Crystal record: BaSnN2C2S2Cl2 (Pm)

BaSnN2C2S2Cl2 was derived from BaNCSCl (P21/m) by replacing 50% of the Ba by Pb in an ordered pattern, then replacing Pb by Sn.

VASP relaxed the cell in PBEsol, with PBE PAW potentials (C, N, S, Cl, Sn_d, Ba_sv), a 520 eV cutoff, Gaussian smearing of 0.02 eV. That geometry also served for the hybrid HSE06@PBE (GPAW). A copy was also relaxed with the machine-learned potential SevenNet-l3i5.

Computing times, on virtual CPUs of a shared server
Method | k-points | One run
PBEsol (VASP) | 5×6×3 | not given
GLLB-SC (GPAW) | 5×6×3 | 7.6 min on 2 CPUs
HSE06@PBE (GPAW) | 3×3×2 | 2.5 min on 4 CPUs
SevenNet-l3i5 | n/a | under 1 s on 1 CPU
One run is the wall time to compute the 10-atom cell from scratch, at fixed geometry with those k-points, plus any analysis of its bands, orbitals and charges, which differs between methods.

A machine-learned potential finds that this structure, once disturbed, distorts and gains at least 14 meV per atom. The HSE06@PBE k-mesh misses a band edge, which was reached by a step of 0.45 eV along the PBEsol bands. The formation energy's elemental references include diamond-cubic C and the S8 molecule. In PBEsol, the conduction edge lies off the points of symmetry and was only roughly located, which at times puts the electron mass 10% or more off.

Property | Method and value
Band gap (eV) | PBEsol gives 2.48, HSE06@PBE gives 3.39
Formation energy (eV/atom) | PBEsol gives −0.657, SevenNet-l3i5 gives −0.694
Volume per atom (Å³) | PBEsol gives 21.31, SevenNet-l3i5 gives 23.69
Harmonic-mean electron mass (m_e) | PBEsol gives 0.869

In PBEsol the gap is indirect; the valence edge is mainly S p and Sn s; the conduction edge is mainly Sn p and C p.

At 0 K, SevenNet-l3i5 finds it unstable, with imaginary vibration at the zone centre (down to 99i cm⁻¹).

The crystal is monoclinic (Pm). Its primitive cell in POSCAR format:
BaSnN2C2S2Cl2
1.0
0 5.7787 0.0132
4.3417 0 0
0 -1.5217 -8.4984
C N S Cl Sn Ba
2 2 2 2 1 1
Direct
0.3904 0.25 0.8412
0.6141 0.75 0.1507
0.5804 0.25 0.8034
0.4303 0.75 0.1938
0.8631 0.75 0.0887
0.1343 0.25 0.8893
0.7566 0.25 0.4691
0.281 0.75 0.562
0.7389 0.75 0.6992
0.2109 0.25 0.3026